Computed properties of Tl3Sb2AsTe6 (C2/m)

This crystal was built from TlAsTe2 (R-3m) by replacing 66.7% of the As by Sb in an ordered pattern.

Structure relaxed by r2SCAN in the program VASP. Relaxed separately: the hybrid HSE06 (VASP) and PBEsol (VASP).

Computing times, on virtual CPUs of a shared AMD EPYC server
Method | k-points | One run
r2SCAN (VASP) | 4×4×4 | 3.7 min on 4 CPUs
PBEsol (VASP) | 4×4×4 | 5.4 min on 1 CPU
Hartree-Fock (VASP) | 3×3×2 | 9.1 min on 16 CPUs
HSE06 (VASP) | 2×2×2 | 2.9 min on 16 CPUs
One run is the wall time to compute the 12-atom cell from scratch, at fixed geometry with those k-points, plus any analysis of its bands, orbitals and charges, which differs between methods. Semilocal runs correct the energies, forces and stresses of HSE06 (VASP) for a coarse k-mesh, and a single run's time leaves them out.

Spin-orbit coupling is left out of the properties listed below, though the crystal holds Sb, Te and Tl. The HSE06 k-mesh is coarse, which can put its gap about 0.05 eV off.

data_Tl3Sb2AsTe6
_symmetry_space_group_name_H-M 'C2/m'
_symmetry_Int_Tables_number 12
_cell_length_a 7.626
_cell_length_b 13.193
_cell_length_c 8.299
_cell_angle_alpha 90
_cell_angle_beta 107.78
_cell_angle_gamma 90
loop_
_atom_site_label
_atom_site_fract_x
_atom_site_fract_y
_atom_site_fract_z
As1 0 0.5 0.5
Sb1 0 0.1663 0.5
Te1 0.2536 0 0.715
Te2 0.2711 0.1592 0.2902
Tl1 0 0 0
Tl2 0 0.3267 0

Property | Method and value
Band gap (eV) | r2SCAN gives 0.39, HSE06 gives 0.60, PBEsol gives 0.03
Formation energy (eV/atom) | r2SCAN gives −0.209, HSE06 gives −0.198, PBEsol gives −0.167
Volume per atom (Å³) | r2SCAN gives 33.13, HSE06 gives 32.80, PBEsol gives 31.44
Bulk modulus (GPa) | r2SCAN gives 34, PBEsol gives 37

In r2SCAN the gap is direct in this ordered cell; the valence edge is mainly Te p and Tl s; the conduction edge is mainly Sb p, Te s and As p. Hartree-Fock typically makes a semiconductor's gap 5.9 eV too wide. Hartree-Fock in the program VASP disagrees on the band gap, giving 4.28 eV.

At 0 K, PBEsol finds no imaginary vibration at the zone centre, though the machine-learned potential SevenNet-l3i5 finds it unstable, with imaginary vibration at the zone centre (down to 26i cm⁻¹). Its r2SCAN energy of mixing from TlAsTe2 and TlSbTe2 in the R-3m structure is +5 meV/atom.